Relaxed structures: TiCl2

Sheets with different numbers of (010) layers were taken from layered TiCl2, stacked as in the bulk. Each sheet stands free in vacuum, and its atoms and in-plane lattice relaxed.

TiCl2 (Fmm2), relaxed in rev-vdW-DF2 (Quantum ESPRESSO):
{"group": "Fmm2", "cell": {"a": 3.253, "b": 12.642, "c": 5.617}, "sites": [["Cl", "8c", 0, 0.1252, 0.3335], ["Ti", "4a", 0, 0, 0.9998]]}

A sheet of TiCl2 (Fmm2), 1 layer, relaxed in HSE06+D3 (VASP):
3
Lattice="3.2228 -0.0049 0 -1.6072 2.7934 0 0 0 16.168" pbc="T T F"
Cl 1.613 0.928 6.507
Ti 0 0 8.084
Cl 1.613 0.928 9.661

A sheet of TiCl2 (Fmm2), 1 layer, relaxed in rev-vdW-DF2 (Quantum ESPRESSO):
3
Lattice="3.2468 -0.0049 0 -1.6192 2.8142 0 0 0 16.168" pbc="T T F"
Cl 1.625 0.935 6.5
Ti 0 0 8.084
Cl 1.625 0.935 9.668

A sheet of TiCl2 (Fmm2), 1 layer, relaxed in r2SCAN+D3(BJ) (VASP):
3
Lattice="3.2477 -0.0049 0 -1.6196 2.8151 0 0 0 16.168" pbc="T T F"
Cl 1.625 0.935 6.497
Ti 0 0 8.084
Cl 1.625 0.935 9.671

A sheet of TiCl2 (Fmm2), 2 layers, relaxed in HSE06+D3 (VASP):
6
Lattice="3.2208 -0.0039 0 -1.6054 2.7922 0 0 0 22.4525" pbc="T T F"
Cl 1.612 0.928 6.414
Ti 0 0 7.991
Cl 1.612 0.928 9.565
Cl -0.801 2.326 12.888
Ti 0.808 1.394 14.461
Cl -0.801 2.326 16.038

A sheet of TiCl2 (Fmm2), 2 layers, relaxed in rev-vdW-DF2 (Quantum ESPRESSO):
6
Lattice="3.2461 -0.0029 0 -1.6171 2.8147 0 0 0 22.4525" pbc="T T F"
Cl 1.625 0.936 6.474
Ti 0 0 8.058
Cl 1.624 0.937 9.641
Cl -0.807 2.345 12.811
Ti 0.815 1.406 14.395
Cl -0.807 2.345 15.979

A sheet of TiCl2 (Fmm2), 2 layers, relaxed in r2SCAN+D3(BJ) (VASP):
6
Lattice="3.2445 -0.0029 0 -1.6163 2.8133 0 0 0 22.4525" pbc="T T F"
Cl 1.624 0.936 6.471
Ti 0 0 8.058
Cl 1.624 0.936 9.642
Cl -0.807 2.344 12.811
Ti 0.814 1.405 14.395
Cl -0.806 2.344 15.982

A sheet of TiCl2 (Fmm2), 3 layers, relaxed in HSE06+D3 (VASP):
9
Lattice="3.2198 -0.0034 0 -1.6044 2.7916 0 0 0 28.737" pbc="T T F"
Cl 1.614 0.927 6.327
Ti -1.602 2.79 7.905
Cl 1.614 0.927 9.479
Cl -0.806 2.329 12.795
Ti 0.803 1.397 14.369
Cl -0.806 2.329 15.942
Cl 1.614 0.927 19.258
Ti -1.602 2.79 20.832
Cl 1.614 0.927 22.41

A sheet of TiCl2 (Fmm2), 3 layers, relaxed in rev-vdW-DF2 (Quantum ESPRESSO):
9
Lattice="3.2461 -0.0021 0 -1.6164 2.815 0 0 0 28.737" pbc="T T F"
Cl 1.626 0.936 6.46
Ti -1.615 2.814 8.044
Cl 1.626 0.937 9.627
Cl -0.809 2.347 12.785
Ti 0.813 1.408 14.369
Cl -0.809 2.347 15.952
Cl 1.626 0.937 19.11
Ti -1.615 2.814 20.693
Cl 1.626 0.936 22.277

A sheet of TiCl2 (Fmm2), 3 layers, relaxed in r2SCAN+D3(BJ) (VASP):
9
Lattice="3.2433 -0.0021 0 -1.6151 2.8126 0 0 0 28.737" pbc="T T F"
Cl 1.625 0.935 6.452
Ti -1.613 2.811 8.04
Cl 1.625 0.936 9.624
Cl -0.809 2.346 12.785
Ti 0.811 1.407 14.369
Cl -0.809 2.346 15.952
Cl 1.625 0.936 19.113
Ti -1.613 2.811 20.697
Cl 1.625 0.935 22.285

A sheet of TiCl2 (Fmm2), 4 layers, relaxed in HSE06+D3 (VASP):
12
Lattice="3.2194 -0.0032 0 -1.6041 2.7913 0 0 0 35.0215" pbc="T T F"
Cl 1.614 0.927 6.234
Ti -1.601 2.79 7.811
Cl 1.614 0.927 9.385
Cl -0.804 2.328 12.708
Ti 0.805 1.396 14.282
Cl -0.804 2.328 15.855
Cl 1.608 0.93 19.167
Ti 3.217 -0.002 20.74
Cl 1.608 0.93 22.314
Cl -0.797 2.324 25.636
Ti 0.811 1.392 27.21
Cl -0.797 2.324 28.787

A sheet of TiCl2 (Fmm2), 4 layers, relaxed in rev-vdW-DF2 (Quantum ESPRESSO):
12
Lattice="3.2461 -0.0016 0 -1.616 2.8153 0 0 0 35.0215" pbc="T T F"
Cl 1.627 0.937 6.453
Ti -1.614 2.814 8.037
Cl 1.627 0.937 9.62
Cl -0.808 2.347 12.773
Ti 0.814 1.408 14.356
Cl -0.808 2.347 15.939
Cl 1.623 0.939 19.083
Ti 3.245 -0.001 20.665
Cl 1.623 0.939 22.248
Cl -0.804 2.345 25.401
Ti 0.817 1.406 26.984
Cl -0.804 2.345 28.568

A sheet of TiCl2 (Fmm2), 4 layers, relaxed in r2SCAN+D3(BJ) (VASP):
12
Lattice="3.2428 -0.0017 0 -1.6144 2.8124 0 0 0 35.0215" pbc="T T F"
Cl 1.626 0.935 6.447
Ti -1.612 2.811 8.034
Cl 1.625 0.936 9.618
Cl -0.808 2.345 12.769
Ti 0.813 1.406 14.352
Cl -0.808 2.345 15.935
Cl 1.621 0.938 19.086
Ti 3.241 -0.001 20.67
Cl 1.621 0.938 22.253
Cl -0.804 2.343 25.404
Ti 0.817 1.404 26.987
Cl -0.803 2.342 28.575
